Computed properties of PdMgO2 (R-3m)

This crystal was modelled from PdCrO2 (R-3m) by replacing Cr by Mg.

PBE: plane-wave DFT (GPAW), gave the structure
SevenNet-l3i5: machine-learned potential, relaxed for itself

Computing times, on virtual CPUs of a shared server
Method | k-points | One run
PBE (GPAW) | 13×8×6 | 2.8 min on 8 CPUs
SevenNet-l3i5 | n/a | under 1 s on 1 CPU
One run is the wall time to compute the 8-atom cell from scratch, at fixed geometry with those k-points, plus any analysis of its bands, orbitals and charges, which differs between methods.

The density of states is a broadened average over interpolated bands, and can be 20% or more from the value at the Fermi level itself. The orbitals' densities at the program's own Fermi level add up to more than the PBE density of states. Two such values in three are over 10% too low, and some by half.

The crystal is trigonal (R-3m). Its 8-atom cell in fractional coordinates:
a, b, c = 3.029, 5.246, 6.299 Å; α, β, γ = 106.12°, 90°, 90°
O 0 0.106 0.3182
O 0.5 0.394 0.6818
O 0.5 0.606 0.3182
O 0 0.894 0.6818
Mg 0.5 0 0.5
Mg 0 0.5 0.5
Pd 0 0 0
Pd 0.5 0.5 0

Formation energy (eV/atom): PBE gives −1.345
Volume per atom (Å³): PBE gives 12.02, SevenNet-l3i5 gives 12.28
Bulk modulus (GPa): SevenNet-l3i5 gives 115
Density of states within 0.4 eV of E_F (states/eV per atom): PBE gives 0.77
Shear modulus (GPa): SevenNet-l3i5 gives 42
Debye temperature from elasticity (K): SevenNet-l3i5 gives 398

It has no band gap in PBE, and the states at the Fermi level are mainly Pd d and O p.

At 0 K, local-orbital PBE in the program SIESTA finds no imaginary vibration at the zone centre.